Cubic ZrIrCuIn from first principles

The starting structure is a calculated one from the Open Quantum Materials Database.

Structure relaxed by r2SCAN in our DFT code. Relaxed separately: the hybrid HSE06 (our DFT code).

Computing times, on virtual CPUs of a shared AMD EPYC server
Method | k-points | One run
r2SCAN (our DFT code) | 10×10×10 | 35 s on 1 CPU
rSCAN (GPAW) | 10×10×10 | not given
HSE06 (our DFT code) | 8×8×8 | 43 s on 4 CPUs
HSE03 (our DFT code) | 8×8×8 | 48 s on 4 CPUs
One run is the wall time to compute the 4-atom cell from scratch, at fixed geometry with those k-points, plus any analysis of its bands, orbitals and charges, which differs between methods.

The plasma energy is the unscreened one, from the bands' slopes on the Fermi surface, which was sampled on a fine grid of its own, and not on the k-mesh. It is not the plasmon's energy, which is shifted by transitions between bands. Among metals that have been measured, Drude fits to optical data mostly come within 10% of such values for simple and noble metals. They are up to about 40% lower for transition metals and their compounds, and lower still for strongly correlated ones. Spin-orbit coupling can matter with Ir: in tests on metals with 5d elements, it lowered the plasma energy by 5% typically and 17% at most. The product ρλ of resistivity and mean free path follows from the Fermi surface alone, which was sampled on a fine grid of its own, and not on the k-mesh. It assumes one mean free path λ for all electrons, and gives neither ρ nor λ by itself. The smaller it is, the less resistivity a thin film's or wire's surfaces add. As a guide to real films it is rough: among metals that have been measured, fits to resistivity against thickness match it for some, and are larger for most, at times tenfold. Spin-orbit coupling can matter with Ir: in tests on W and Pt, it raised ρλ by 10 to 25%. HSE06 tends to make a metal's bands too wide and its moments too large, so a GGA is often nearer to measurement.

Formation energy (eV/atom): r2SCAN gives −0.496, HSE06 gives −0.544
Volume per atom (Å³): r2SCAN gives 16.94, HSE06 gives 16.93
Drude plasma energy (mean over directions), in eV: r2SCAN gives 4.26
Resistivity times mean free path, ρλ (mean over directions), in 10⁻¹⁶ Ω m²: r2SCAN gives 12.0

It has no band gap in r2SCAN. It has none in HSE06 or HSE03 either.

At 0 K, PBEsol in our DFT code finds an imaginary vibration in a supercell of 256 atoms, which may only come from too few k-points, though PBEsol in the program Quantum ESPRESSO finds no imaginary vibration at the zone centre.

The crystal is cubic, F-43m (No. 216), with a = 6.471 Å. Its sites are Cu 4d (1/4, 1/4, 3/4); Zr 4a (0, 0, 0); In 4b (0, 0, 1/2); Ir 4c (1/4, 1/4, 1/4).